Computed properties of CaSn2Cd3O6 (P4mm)

This crystal was modelled from MgSn2Zn3O6 (P4mm; itself made from SnO by substitution) by replacing Mg by Ca, then replacing Zn by Cd.

How was it computed?
We optimised the atoms and lattice with plane-wave r2SCAN+D3(BJ) in VASP, keeping the symmetry. We then ran the hybrid HSE06+D3(BJ) (VASP) on the result. For comparison we relaxed it with rev-vdW-DF2 (VASP).

Computing times, on virtual CPUs of a shared Intel Xeon server
Method | k-points | One run
r2SCAN+D3(BJ) (VASP) | 9×9×3 | not given
r2SCAN+D3(BJ) (GPAW) | 9×9×3 | 6.5 min on 8 CPUs
rev-vdW-DF2 (VASP) | 9×9×3 | not given
MN15-L (VASP) | 9×9×3 | not given
r2SCAN (VASP) | 9×9×3 | not given
HSE06+D3(BJ) (VASP) | 10×10×4 | not given
One run is the wall time to compute the 12-atom cell from scratch, at fixed geometry with those k-points, plus any analysis of its bands, orbitals and charges, which differs between methods. HSE06+D3(BJ) (VASP) takes its exact exchange from every second k-point along each axis.

A machine-learned potential finds that this structure, once disturbed, distorts and gains at least 168 meV per atom. HSE06+D3(BJ) tends to make a metal's bands too wide and its moments too large, so a GGA is often nearer to measurement. The density of states is a broadened average over interpolated bands, and can be 20% or more from the value at the Fermi level itself.

What does the calculation predict?
Property | r2SCAN+D3(BJ) | HSE06+D3(BJ) | rev-vdW-DF2
Formation energy (eV/atom) | −1.367 | n/a | −1.340
Volume per atom (Å³) | 18.28 | n/a | 18.73
Density of states within 0.4 eV of E_F (states/eV per atom) | 0.12 | 0.05 | 0.14

It has no band gap in r2SCAN+D3(BJ). It has none in HSE06+D3(BJ) either.

Where are the atoms?
The crystal is tetragonal (P4mm). Its primitive cell in extended XYZ format, in Å:
12
Lattice="4.1113 0 0 0 4.1113 0 0 0 12.9761" pbc="T T T"
O 2.056 0 0.03
O 0 2.056 0.03
O 2.056 0 4.259
O 0 2.056 4.259
O 2.056 0 8.839
O 0 2.056 8.839
Ca 2.056 2.056 3.315
Cd 2.056 2.056 9.288
Cd 0 0 7.906
Cd 2.056 2.056 12.075
Sn 0 0 0.92
Sn 0 0 5.118